Relaxed structures: Sb2SSeI2

Sheets with different numbers of (100) layers were taken from layered Sb2SSeI2, stacked as in the bulk. Indices refer to the conventional cell of the ordered crystal (Pm). Each sheet stands free in vacuum, and its atoms and in-plane lattice relaxed.

A sheet of Sb2SSeI2 (Pm), 1 layer, relaxed in rVV10 (our DFT code):
6
Lattice="4.1631 0 0 0 7.1992 0 0 0 16.7539" pbc="T T F"
I 0 4.482 6.274
S 2.082 0.999 6.994
Sb 2.082 3.195 8.376
Sb 0 7.148 8.397
Se 0 2.159 10.002
I 2.082 5.842 10.482

A sheet of Sb2SSeI2 (Pm), 1 layer, relaxed in r2SCAN+D3(BJ) (VASP):
6
Lattice="4.1184 0 0 0 6.9834 0 0 0 16.7539" pbc="T T F"
I 0 4.231 6.202
S 2.059 0.942 7.06
Sb 2.059 3.127 8.302
Sb 0 6.925 8.477
Se 0 2.137 9.933
I 2.059 5.748 10.551

A sheet of Sb2SSeI2 (Pm), 2 layers, relaxed in rVV10 (our DFT code):
12
Lattice="4.1595 0 0 0 7.2792 0 0 0 23.2068" pbc="T T F"
I 0 4.61 6.096
S 2.08 1.151 6.756
Sb 0 0.067 8.139
Sb 2.08 3.311 8.19
Se 0 2.232 9.805
I 2.08 6.043 10.215
I 0 4.16 13.013
S 2.08 0.683 13.637
Sb 0 6.884 15.03
Sb 2.08 2.846 15.089
Se 0 1.779 16.694
I 2.08 5.548 17.103

A sheet of Sb2SSeI2 (Pm), 2 layers, relaxed in r2SCAN+D3(BJ) (VASP):
12
Lattice="4.1105 0 0 0 7.117 0 0 0 23.2068" pbc="T T F"
I 0 4.385 5.969
S 2.055 1.07 6.728
Sb 2.055 3.218 8.044
Sb 0 0.03 8.116
Se 0 2.179 9.652
I 2.055 5.927 10.161
I 0 4.022 13.068
S 2.055 0.689 13.786
Sb 2.055 2.833 15.123
Sb 0 6.766 15.177
Se 0 1.8 16.721
I 2.055 5.519 17.222

A sheet of Sb2SSeI2 (Pm), 3 layers, relaxed in rVV10 (our DFT code):
18
Lattice="4.1602 0 0 0 7.3289 0 0 0 29.6596" pbc="T T F"
I 0 4.68 5.975
S 2.08 1.217 6.612
Sb 0 0.121 7.989
Sb 2.08 3.369 8.058
Se 0 2.275 9.668
I 2.08 6.132 10.052
I 0 4.258 12.836
S 2.08 0.834 13.398
Sb 0 7.051 14.769
Sb 2.08 2.951 14.907
Se 0 1.84 16.499
I 2.08 5.735 16.837
I 0 3.874 19.629
S 2.08 0.389 20.226
Sb 0 6.628 21.614
Sb 2.08 2.544 21.69
Se 0 1.465 23.29
I 2.08 5.275 23.675

A sheet of Sb2SSeI2 (Pm), 3 layers, relaxed in r2SCAN+D3(BJ) (VASP):
18
Lattice="4.1095 0 0 0 7.1805 0 0 0 29.6596" pbc="T T F"
I 0 4.422 5.777
S 2.055 1.099 6.503
Sb 2.055 3.234 7.838
Sb 0 0.044 7.882
Se 0 2.179 9.439
I 2.055 5.982 9.91
I 0 4.104 12.809
S 2.055 0.791 13.463
Sb 0 6.905 14.834
Sb 2.055 2.9 14.851
Se 0 1.834 16.434
I 2.055 5.655 16.862
I 0 3.796 19.769
S 2.055 0.454 20.45
Sb 2.055 2.586 21.807
Sb 0 6.58 21.834
Se 0 1.537 23.398
I 2.055 5.309 23.863
